Relaxed structures: Sc2InN3

A uniaxial stress strained Sc2InN3 along [0001]. Positive strain is tensile. Indices refer to the conventional cell of the ordered crystal (P-3m1). On the cubic axes of the simpler crystal in which Sc and In aren't told apart, [0001] is of the type <111>. The atoms and the rest of the lattice relaxed, so that the only stress is the imposed one.

Sc2InN3 (P-3m1), relaxed in r2SCAN (VASP):
{"group": "P-3m1", "cell": {"a": 3.24, "c": 7.838}, "sites": [["In", "1b", 0, 0, 0.5], ["N", "1a", 0, 0, 0], ["N", "2d", "1/3", "2/3", 0.3252], ["Sc", "2d", "1/3", "2/3", 0.8343]]}

Sc2InN3 (P-3m1), relaxed in rSCAN (VASP):
{"group": "P-3m1", "cell": {"a": 3.235, "c": 7.825}, "sites": [["In", "1b", 0, 0, 0.5], ["N", "1a", 0, 0, 0], ["N", "2d", "1/3", "2/3", 0.3252], ["Sc", "2d", "1/3", "2/3", 0.8343]]}

Sc2InN3 (P-3m1), -0.5% uniaxial strain along [0001], relaxed in r2SCAN (VASP):
{"group": "P-3m1", "cell": {"a": 3.243, "c": 7.799}, "sites": [["In", "1b", 0, 0, 0.5], ["N", "1a", 0, 0, 0], ["N", "2d", "1/3", "2/3", 0.3252], ["Sc", "2d", "1/3", "2/3", 0.8342]]}

Sc2InN3 (P-3m1), -0.5% uniaxial strain along [0001], relaxed in PBEsol (VASP):
{"group": "P-3m1", "cell": {"a": 3.225, "c": 7.74}, "sites": [["In", "1b", 0, 0, 0.5], ["N", "1a", 0, 0, 0], ["N", "2d", "1/3", "2/3", 0.324], ["Sc", "2d", "1/3", "2/3", 0.8344]]}

Sc2InN3 (P-3m1), -0.5% uniaxial strain along [0001], relaxed in LDA (GPAW):
{"group": "P-3m1", "cell": {"a": 3.19, "c": 7.645}, "sites": [["In", "1b", 0, 0, 0.5], ["N", "1a", 0, 0, 0], ["N", "2d", "1/3", "2/3", 0.324], ["Sc", "2d", "1/3", "2/3", 0.8343]]}

Sc2InN3 (P-3m1), -0.5% uniaxial strain along [0001], relaxed in rSCAN (VASP):
{"group": "P-3m1", "cell": {"a": 3.238, "c": 7.786}, "sites": [["In", "1b", 0, 0, 0.5], ["N", "1a", 0, 0, 0], ["N", "2d", "1/3", "2/3", 0.3252], ["Sc", "2d", "1/3", "2/3", 0.8342]]}

Sc2InN3 (P-3m1), +0.5% uniaxial strain along [0001], relaxed in r2SCAN (VASP):
{"group": "P-3m1", "cell": {"a": 3.237, "c": 7.878}, "sites": [["In", "1b", 0, 0, 0.5], ["N", "1a", 0, 0, 0], ["N", "2d", "1/3", "2/3", 0.3252], ["Sc", "2d", "1/3", "2/3", 0.8343]]}

Sc2InN3 (P-3m1), +0.5% uniaxial strain along [0001], relaxed in PBEsol (VASP):
{"group": "P-3m1", "cell": {"a": 3.219, "c": 7.818}, "sites": [["In", "1b", 0, 0, 0.5], ["N", "1a", 0, 0, 0], ["N", "2d", "1/3", "2/3", 0.3239], ["Sc", "2d", "1/3", "2/3", 0.8345]]}

Sc2InN3 (P-3m1), +0.5% uniaxial strain along [0001], relaxed in LDA (GPAW):
{"group": "P-3m1", "cell": {"a": 3.184, "c": 7.721}, "sites": [["In", "1b", 0, 0, 0.5], ["N", "1a", 0, 0, 0], ["N", "2d", "1/3", "2/3", 0.324], ["Sc", "2d", "1/3", "2/3", 0.8344]]}

Sc2InN3 (P-3m1), +0.5% uniaxial strain along [0001], relaxed in rSCAN (VASP):
{"group": "P-3m1", "cell": {"a": 3.232, "c": 7.864}, "sites": [["In", "1b", 0, 0, 0.5], ["N", "1a", 0, 0, 0], ["N", "2d", "1/3", "2/3", 0.3252], ["Sc", "2d", "1/3", "2/3", 0.8344]]}

Sc2InN3 (P-3m1), +1% uniaxial strain along [0001], relaxed in r2SCAN (VASP):
{"group": "P-3m1", "cell": {"a": 3.234, "c": 7.917}, "sites": [["In", "1b", 0, 0, 0.5], ["N", "1a", 0, 0, 0], ["N", "2d", "1/3", "2/3", 0.3252], ["Sc", "2d", "1/3", "2/3", 0.8344]]}

Sc2InN3 (P-3m1), +1% uniaxial strain along [0001], relaxed in PBEsol (VASP):
{"group": "P-3m1", "cell": {"a": 3.216, "c": 7.856}, "sites": [["In", "1b", 0, 0, 0.5], ["N", "1a", 0, 0, 0], ["N", "2d", "1/3", "2/3", 0.3239], ["Sc", "2d", "1/3", "2/3", 0.8346]]}

Sc2InN3 (P-3m1), +1% uniaxial strain along [0001], relaxed in LDA (GPAW):
{"group": "P-3m1", "cell": {"a": 3.181, "c": 7.76}, "sites": [["In", "1b", 0, 0, 0.5], ["N", "1a", 0, 0, 0], ["N", "2d", "1/3", "2/3", 0.3239], ["Sc", "2d", "1/3", "2/3", 0.8345]]}

Sc2InN3 (P-3m1), +1% uniaxial strain along [0001], relaxed in rSCAN (VASP):
{"group": "P-3m1", "cell": {"a": 3.229, "c": 7.903}, "sites": [["In", "1b", 0, 0, 0.5], ["N", "1a", 0, 0, 0], ["N", "2d", "1/3", "2/3", 0.3252], ["Sc", "2d", "1/3", "2/3", 0.8344]]}

Sc2InN3 (P-3m1), +1% uniaxial strain along [0001], other dimensions held, relaxed in r2SCAN (VASP):
{"group": "P-3m1", "cell": {"a": 3.24, "c": 7.917}, "sites": [["In", "1b", 0, 0, 0.5], ["N", "1a", 0, 0, 0], ["N", "2d", "1/3", "2/3", 0.3252], ["Sc", "2d", "1/3", "2/3", 0.8344]]}

Sc2InN3 (P-3m1), +1% uniaxial strain along [0001], other dimensions held, relaxed in PBEsol (VASP):
{"group": "P-3m1", "cell": {"a": 3.222, "c": 7.856}, "sites": [["In", "1b", 0, 0, 0.5], ["N", "1a", 0, 0, 0], ["N", "2d", "1/3", "2/3", 0.3239], ["Sc", "2d", "1/3", "2/3", 0.8346]]}

Sc2InN3 (P-3m1), +1% uniaxial strain along [0001], other dimensions held, relaxed in LDA (GPAW):
{"group": "P-3m1", "cell": {"a": 3.187, "c": 7.76}, "sites": [["In", "1b", 0, 0, 0.5], ["N", "1a", 0, 0, 0], ["N", "2d", "1/3", "2/3", 0.3239], ["Sc", "2d", "1/3", "2/3", 0.8345]]}

Sc2InN3 (P-3m1), +1% uniaxial strain along [0001], other dimensions held, relaxed in rSCAN (VASP):
{"group": "P-3m1", "cell": {"a": 3.235, "c": 7.903}, "sites": [["In", "1b", 0, 0, 0.5], ["N", "1a", 0, 0, 0], ["N", "2d", "1/3", "2/3", 0.3252], ["Sc", "2d", "1/3", "2/3", 0.8344]]}
